Relaxed structures: HfZrMnSi2

In HfZrMnSi2, a fraction x of the Zr atoms was replaced by V. Every composition used one cell of 10 atoms with 2 of these sites, and the atoms and the lattice relaxed.

HfZrMnSi2 (C2/m), relaxed in PBEsol:
{"group": "C2/m", "cell": {"a": 9.824, "b": 3.855, "c": 9.424, "beta": 118.36}, "sites": [["Hf", "4i", 0.0009, 0, 0.6733], ["Mn", "4i", 0.2226, 0.5, 0.3719], ["Si", "4i", 0.0118, 0.5, 0.876], ["Si", "4i", 0.1442, 0.5, 0.5679], ["Zr", "4i", 0.1896, 0, 0.1055]]}

HfZrMnSi2 (C2/m), relaxed in HSE06:
{"group": "C2/m", "cell": {"a": 9.755, "b": 3.914, "c": 9.517, "beta": 118.74}, "sites": [["Hf", "4i", 0.0064, 0, 0.3302], ["Mn", "4i", 0.2227, 0.5, 0.373], ["Si", "4i", 0.0102, 0.5, 0.8752], ["Si", "4i", 0.1512, 0.5, 0.5712], ["Zr", "4i", 0.1872, 0, 0.099]]}

Hf2ZrVMn2Si4 (Cm), relaxed in PBEsol:
{"group": "Cm", "cell": {"a": 9.532, "b": 3.882, "c": 9.235, "beta": 118.75}, "sites": [["Hf", "2a", 0.0012, 0, 0.3264], ["Hf", "2a", 0.0025, 0, 0.6764], ["Mn", "2a", 0.2212, 0.5, 0.3703], ["Mn", "2a", 0.2772, 0, 0.6293], ["Si", "2a", 0.0121, 0.5, 0.8751], ["Si", "2a", 0.1522, 0.5, 0.5822], ["Si", "2a", 0.354, 0, 0.4303], ["Si", "2a", 0.4772, 0, 0.1145], ["V", "2a", 0.3205, 0.5, 0.8982], ["Zr", "2a", 0.1819, 0, 0.0973]]}

Hf2ZrVMn2Si4 (Cm), relaxed in HSE06:
{"group": "Cm", "cell": {"a": 9.506, "b": 3.914, "c": 9.275, "beta": 118.71}, "sites": [["Hf", "2a", 0.0051, 0, 0.3295], ["Hf", "2a", 0.499, 0.5, 0.6742], ["Mn", "2a", 0.2225, 0.5, 0.3718], ["Mn", "2a", 0.2759, 0, 0.63], ["Si", "2a", 0.011, 0.5, 0.8739], ["Si", "2a", 0.1554, 0.5, 0.5824], ["Si", "2a", 0.348, 0, 0.428], ["Si", "2a", 0.481, 0, 0.1174], ["V", "2a", 0.3222, 0.5, 0.9028], ["Zr", "2a", 0.1799, 0, 0.0899]]}

HfVMnSi2 (C2/m), spin-polarized, relaxed in PBEsol:
{"group": "C2/m", "cell": {"a": 9.181, "b": 3.952, "c": 8.986, "beta": 119.8}, "sites": [["Hf", "4i", 0.0077, 0, 0.6824], ["Mn", "4i", 0.2195, 0.5, 0.3676], ["Si", "4i", 0.0353, 0.5, 0.8896], ["Si", "4i", 0.155, 0.5, 0.5836], ["V", "4i", 0.1658, 0, 0.0929]]}

HfVMnSi2 (C2/m), spin-polarized, relaxed in HSE06 (doubtful):
{"group": "C2/m", "cell": {"a": 9.547, "b": 4.065, "c": 8.961, "beta": 119.59}, "sites": [["Hf", "4i", 0.0084, 0, 0.6882], ["Mn", "4i", 0.2107, 0.5, 0.3447], ["Si", "4i", 0.0595, 0.5, 0.9084], ["Si", "4i", 0.1456, 0.5, 0.5817], ["V", "4i", 0.1654, 0, 0.0914]]}
